Trigonal Ru2NiSi2 from first principles

Ru2NiSi2 was modelled from Pt2NiSi2 (P3m1; itself made from Pt2Si3 by substitution) by replacing Pt by Pd, then replacing Pd by Ru.

Method
PBEsol: plane-wave DFT (VASP), gave the structure
MACE-MPA-0: machine-learned potential, relaxed for itself

Computing times, on virtual CPUs of a shared Intel Xeon server
Method | k-points | One run
PBEsol (VASP) | 10×10×3 | not given
OFR2 (VASP) | 10×10×3 | not given
r2SCAN (VASP) | 10×10×3 | not given
RPA@PBEsol (VASP) | n/a | not given
MACE-MPA-0 | n/a | under 1 s on 1 CPU
PBEsol+DMFT (w2dynamics) | 10×10×4 | 17 min on 16 CPUs
One run is the wall time to compute the 10-atom cell from scratch, at fixed geometry with those k-points, plus any analysis of its bands, orbitals and charges, which differs between methods. The RPA's time for a cell covers about twenty starts of its program, on the primitive cell and several k-meshes, which count as one run. DMFT's k-points and times are for primitive cells, which can have fewer atoms, and one run covers its bands and all the iterations of its loop.

A machine-learned potential finds that this structure, once disturbed, distorts and gains at least 294 meV per atom. The properties listed below are for a state with no moment on Ni. The density of states is a broadened average over interpolated bands, and can be 20% or more from the value at the Fermi level itself.

Structure
{"space_group": "P3m1 (No. 156)", "abc_angstrom": [3.577, 3.577, 12.796], "angles": [90, 90, 120], "sites": [["Si", "1a", 0, 0, 0.5418], ["Si", "1b", 0.3333, 0.6667, 0.0585], ["Si", "1a", 0, 0, 0.9536], ["Si", "1c", 0.6667, 0.3333, 0.7463], ["Ni", "1b", 0.3333, 0.6667, 0.4451], ["Ni", "1c", 0.6667, 0.3333, 0.253], ["Ru", "1a", 0, 0, 0.3516], ["Ru", "1b", 0.3333, 0.6667, 0.861], ["Ru", "1b", 0.3333, 0.6667, 0.6432], ["Ru", "1a", 0, 0, 0.1459]]}

Properties
Property | Method and value
Formation energy (eV/atom) | PBEsol gives 0.003, MACE-MPA-0 gives −0.055
Volume per atom (Å³) | PBEsol gives 14.18, MACE-MPA-0 gives 14.72
Density of states at E_F (states/eV per atom) | PBEsol gives 0.86

It has no band gap in PBEsol, and the states at the Fermi level are mainly Ru d and Ni d. Dynamical mean-field theory (PBEsol+DMFT in w2dynamics; U = 8.5 eV and J = 0.93 eV on Ni d; U = 4.7 eV and J = 0.62 eV on Ru d) describes the paramagnet at 600 K. Such results depend on U and J. The paramagnet is a Fermi liquid. It has a mass enhancement of 1.4 and no large unscreened d moment.

Stability
At 0 K, MACE-MPA-0 finds it unstable against strain. The RPA's numerical error is about 5 meV per atom in a crystal with a clear gap and 15 in one without (40 in a magnetic metal), or at times three times that, so it doesn't resolve smaller differences. Its formation energies count from magnetic elements whose own energies can be 0.1 to 0.2 eV per atom off. In RPA@PBEsol (VASP), at the PBEsol geometry and so with some strain energy, this crystal's formation energy from the elements is 0.104 eV/atom.